Relaxed structures: NaYO2

In NaYO2, every Y atom was replaced by Sc, In or Lu. Each began in the structure of NaYO2, and the atoms and the lattice relaxed within its symmetry.

NaYO2 (P63/mmc), relaxed in BEEF-vdW (VASP):
{"group": "P6_3/mmc", "cell": {"a": 3.421, "c": 11.403}, "sites": [["Na", "2c", "1/3", "2/3", 0.25], ["O", "4f", "1/3", "2/3", 0.6038], ["Y", "2a", 0, 0, 0]]}

NaYO2 (P63/mmc), relaxed in r2SCAN+rVV10+SOC (our DFT code):
{"group": "P6_3/mmc", "cell": {"a": 3.382, "c": 11.191}, "sites": [["Na", "2c", "1/3", "2/3", 0.25], ["O", "4f", "1/3", "2/3", 0.605], ["Y", "2a", 0, 0, 0]]}

NaYO2 (P63/mmc), relaxed in vdW-DF-cx (SIESTA):
{"group": "P6_3/mmc", "cell": {"a": 3.391, "c": 11.345}, "sites": [["Na", "2c", "1/3", "2/3", 0.25], ["O", "4f", "1/3", "2/3", 0.6036], ["Y", "2a", 0, 0, 0]]}

NaScO2 (P63/mmc), relaxed in BEEF-vdW (VASP):
{"group": "P6_3/mmc", "cell": {"a": 3.185, "c": 11.103}, "sites": [["Na", "2c", "1/3", "2/3", 0.25], ["O", "4f", "1/3", "2/3", 0.6007], ["Sc", "2a", 0, 0, 0]]}

NaScO2 (P63/mmc), relaxed in r2SCAN+rVV10+SOC (our DFT code):
{"group": "P6_3/mmc", "cell": {"a": 3.141, "c": 10.888}, "sites": [["Na", "2c", "1/3", "2/3", 0.25], ["O", "4f", "1/3", "2/3", 0.6016], ["Sc", "2a", 0, 0, 0]]}

NaScO2 (P63/mmc), relaxed in HSE06 (our DFT code):
{"group": "P6_3/mmc", "cell": {"a": 3.148, "c": 10.975}, "sites": [["Na", "2c", "1/3", "2/3", 0.25], ["O", "4f", "1/3", "2/3", 0.6002], ["Sc", "2a", 0, 0, 0]]}

NaScO2 (P63/mmc), relaxed in vdW-DF-cx (SIESTA):
{"group": "P6_3/mmc", "cell": {"a": 3.155, "c": 11.044}, "sites": [["Na", "2c", "1/3", "2/3", 0.25], ["O", "4f", "1/3", "2/3", 0.6003], ["Sc", "2a", 0, 0, 0]]}

NaInO2 (P63/mmc), relaxed in r2SCAN (our DFT code):
{"group": "P6_3/mmc", "cell": {"a": 3.23, "c": 11.092}, "sites": [["In", "2a", 0, 0, 0], ["Na", "2c", "1/3", "2/3", 0.25], ["O", "4f", "1/3", "2/3", 0.6056]]}

NaInO2 (P63/mmc), relaxed in PBEsol (our DFT code):
{"group": "P6_3/mmc", "cell": {"a": 3.232, "c": 11.118}, "sites": [["In", "2a", 0, 0, 0], ["Na", "2c", "1/3", "2/3", 0.25], ["O", "4f", "1/3", "2/3", 0.6057]]}

NaInO2 (P63/mmc), relaxed in BEEF-vdW (VASP):
{"group": "P6_3/mmc", "cell": {"a": 3.286, "c": 11.273}, "sites": [["In", "2a", 0, 0, 0], ["Na", "2c", "1/3", "2/3", 0.25], ["O", "4f", "1/3", "2/3", 0.6059]]}

NaInO2 (P63/mmc), relaxed in r2SCAN+rVV10+SOC (our DFT code):
{"group": "P6_3/mmc", "cell": {"a": 3.22, "c": 11.034}, "sites": [["In", "2a", 0, 0, 0], ["Na", "2c", "1/3", "2/3", 0.25], ["O", "4f", "1/3", "2/3", 0.6062]]}

NaInO2 (P63/mmc), relaxed in HSE06 (our DFT code):
{"group": "P6_3/mmc", "cell": {"a": 3.228, "c": 11.122}, "sites": [["In", "2a", 0, 0, 0], ["Na", "2c", "1/3", "2/3", 0.25], ["O", "4f", "1/3", "2/3", 0.6044]]}

NaInO2 (P63/mmc), relaxed in vdW-DF-cx (SIESTA):
{"group": "P6_3/mmc", "cell": {"a": 3.263, "c": 11.235}, "sites": [["In", "2a", 0, 0, 0], ["Na", "2c", "1/3", "2/3", 0.25], ["O", "4f", "1/3", "2/3", 0.6063]]}

NaLuO2 (P63/mmc), relaxed in BEEF-vdW (VASP):
{"group": "P6_3/mmc", "cell": {"a": 3.353, "c": 11.338}, "sites": [["Lu", "2a", 0, 0, 0], ["Na", "2c", "1/3", "2/3", 0.25], ["O", "4f", "1/3", "2/3", 0.6035]]}

NaLuO2 (P63/mmc), relaxed in r2SCAN+rVV10+SOC (our DFT code):
{"group": "P6_3/mmc", "cell": {"a": 3.294, "c": 11.108}, "sites": [["Lu", "2a", 0, 0, 0], ["Na", "2c", "1/3", "2/3", 0.25], ["O", "4f", "1/3", "2/3", 0.6045]]}

NaLuO2 (P63/mmc), relaxed in HSE06 (our DFT code):
{"group": "P6_3/mmc", "cell": {"a": 3.32, "c": 11.228}, "sites": [["Lu", "2a", 0, 0, 0], ["Na", "2c", "1/3", "2/3", 0.25], ["O", "4f", "1/3", "2/3", 0.6032]]}

NaLuO2 (P63/mmc), relaxed in vdW-DF-cx (SIESTA):
{"group": "P6_3/mmc", "cell": {"a": 3.316, "c": 11.286}, "sites": [["Lu", "2a", 0, 0, 0], ["Na", "2c", "1/3", "2/3", 0.25], ["O", "4f", "1/3", "2/3", 0.6036]]}

NaInO2 (P63/mmc), held on the lattice of NaYO2, relaxed in r2SCAN (our DFT code):
{"group": "P6_3/mmc", "cell": {"a": 3.391, "c": 11.256}, "sites": [["In", "2a", 0, 0, 0], ["Na", "2c", "1/3", "2/3", 0.25], ["O", "4f", "1/3", "2/3", 0.6001]]}

NaInO2 (P63/mmc), held on the lattice of NaYO2, relaxed in PBEsol (our DFT code):
{"group": "P6_3/mmc", "cell": {"a": 3.376, "c": 11.236}, "sites": [["In", "2a", 0, 0, 0], ["Na", "2c", "1/3", "2/3", 0.25], ["O", "4f", "1/3", "2/3", 0.6009]]}

NaInO2 (P63/mmc), held on the lattice of NaYO2, relaxed in BEEF-vdW (VASP):
{"group": "P6_3/mmc", "cell": {"a": 3.421, "c": 11.402}, "sites": [["In", "2a", 0, 0, 0], ["Na", "2c", "1/3", "2/3", 0.25], ["O", "4f", "1/3", "2/3", 0.6019]]}

NaInO2 (P63/mmc), held on the lattice of NaYO2, relaxed in r2SCAN+rVV10+SOC (our DFT code):
{"group": "P6_3/mmc", "cell": {"a": 3.382, "c": 11.191}, "sites": [["In", "2a", 0, 0, 0], ["Na", "2c", "1/3", "2/3", 0.25], ["O", "4f", "1/3", "2/3", 0.6007]]}

NaInO2 (P63/mmc), held on the lattice of NaYO2, relaxed in HSE06 (our DFT code):
{"group": "P6_3/mmc", "cell": {"a": 3.387, "c": 11.288}, "sites": [["In", "2a", 0, 0, 0], ["Na", "2c", "1/3", "2/3", 0.25], ["O", "4f", "1/3", "2/3", 0.5991]]}

NaInO2 (P63/mmc), held on the lattice of NaYO2, relaxed in vdW-DF-cx (SIESTA):
{"group": "P6_3/mmc", "cell": {"a": 3.391, "c": 11.345}, "sites": [["In", "2a", 0, 0, 0], ["Na", "2c", "1/3", "2/3", 0.25], ["O", "4f", "1/3", "2/3", 0.6023]]}
